Orthorhombic MnPd5 from first principles

This crystal was derived from MnPt5 (Cmmm) by replacing Pt by Pd.

Structure relaxed by PBEsol in the program VASP. Also run on that structure: mBEEF (VASP). Relaxed separately: the machine-learned potential MACE-MPA-0.

Computing times, on virtual CPUs of a shared Intel Xeon server
Method | k-points | One run
PBEsol (VASP) | 11×11×10 | not given
mBEEF (VASP) | 11×11×10 | not given
r2SCAN (GPAW) | 11×11×10 | 33 min on 8 CPUs
MACE-MPA-0 | n/a | under 1 s on 1 CPU
PBEsol+DMFT (w2dynamics) | 10×10×10 | not given
One run is the wall time to compute the 6-atom cell from scratch, at fixed geometry with those k-points, plus any analysis of its bands, orbitals and charges, which differs between methods. DMFT's k-points and times are for primitive cells, which can have fewer atoms, and one run covers its bands and all the iterations of its loop.

The formation energy's elemental references include antiferromagnetic fcc Mn. The anisotropy is the energy with the spins across an axis, as a mean over such directions, less that with them along it. Here that axis is the orthorhombic axis of 11.60 Å. It is the spin-orbit part alone, with no dipolar or shape energy, for a perfectly ordered crystal at 0 K, from the magnetic force theorem on a finer k-mesh than the one listed (in the first method, 18×18×17). In tests on 17 metals, PBEsol gave the measured sign for 16, but came within a factor of two for only 10. mBEEF is a meta-GGA that was fitted to molecules, solids and adsorption together. Bulk MnPd5 was computed with parallel spins. At its relaxed geometry under PBEsol, one antiparallel start ends within 15 meV per magnetic atom, so the true order is left open.

data_MnPd5
_symmetry_space_group_name_H-M 'Cmmm'
_symmetry_Int_Tables_number 65
_cell_length_a 3.845
_cell_length_b 11.599
_cell_length_c 3.87
_cell_angle_alpha 90
_cell_angle_beta 90
_cell_angle_gamma 90
loop_
_atom_site_label
_atom_site_fract_x
_atom_site_fract_y
_atom_site_fract_z
Mn1 0 0 0
Pd1 0 0.5 0.5
Pd2 0 0.3365 0
Pd3 0 0.1655 0.5

Method | Formation energy (eV/atom) | Spin moment per atom (μB) | Volume per atom (Å³) | Magnetocrystalline anisotropy (positive for an easy axis), in meV/atom
PBEsol | −0.137 | 0.81 | 14.38 | 0.074
MACE-MPA-0 | −0.176 | n/a | 15.36 | n/a
mBEEF | n/a | 0.96 | n/a | n/a

It has no band gap in PBEsol, and the states at the Fermi level are mainly Pd d. Dynamical mean-field theory (PBEsol+DMFT in w2dynamics; U = 6 eV and J = 0.76 eV on Mn d; U = 5.1 eV and J = 0.7 eV on Pd d) describes the paramagnet at 600 K. Such results depend on U and J. The paramagnet is a metal whose carriers scatter off the localised d electrons of Mn, so no mass enhancement is given. It has unscreened d moments of up to 4.1 μB.

At 0 K, MACE-MPA-0 finds no imaginary vibration in a supercell of 48 atoms.